Crystal record: CsRbGa2S4 (C2)

The starting structure is that of CsGaS2 (C2/c), with half of the Cs replaced by Rb in one ordered arrangement.

GPAW relaxed the cell in PBE, with GPAW's PBE PAW data sets, plane waves to 400 eV, Gaussian smearing of 0.02 eV. That geometry also served for the hybrid HSE06@PBE (GPAW). A copy was also relaxed with the machine-learned potential SevenNet-0+D3(BJ).

The formation energy's elemental references include the S8 molecule.

The crystal is monoclinic (C2). Its primitive cell in extended XYZ format, in Å:
8
Lattice="3.8778 -6.0113 -0.0185 3.8778 6.0113 -0.0185 -2.4333 0 5.4791" pbc="T T T"
S 5.992 -1.23 0.77
S -0.67 -1.23 4.672
S 4.778 1.228 3.511
S 0.544 1.228 1.932
Ga 2.661 5.952 2.721
Ga 3.878 -5.956 -0.019
Rb 2.661 -1.703 2.721
Cs 3.878 1.711 -0.019

Property | Method and value
Band gap (eV) | PBE gives 2.91, HSE06@PBE gives 3.94
Formation energy (eV/atom) | PBE gives −1.054, SevenNet-0+D3(BJ) gives −1.147
Volume per atom (Å³) | PBE gives 31.86, SevenNet-0+D3(BJ) gives 29.24
Bulk modulus (GPa) | PBE gives 14, SevenNet-0+D3(BJ) gives 18
Harmonic-mean electron mass (m_e) | PBE gives 0.330
Shear modulus (GPa) | PBE gives 6, SevenNet-0+D3(BJ) gives 7

In PBE the gap is direct; the valence edge is mainly S p; the conduction edge is mainly S s and Ga s.

At 0 K, PBE finds no imaginary vibration at the zone centre, though PBE in the program VASP finds a vibration that is very soft or unstable.

Computing times, on virtual CPUs of a shared server
Method | k-points | One run
PBE (GPAW) | 4×4×5 | 83 s on 2 CPUs
HSE06@PBE (GPAW) | 2×2×3 | 55 s on 2 CPUs
SevenNet-0+D3(BJ) | n/a | under 1 s on 1 CPU
One run is the wall time to compute the 8-atom cell from scratch, at fixed geometry with those k-points, plus any analysis of its bands, orbitals and charges, which differs between methods.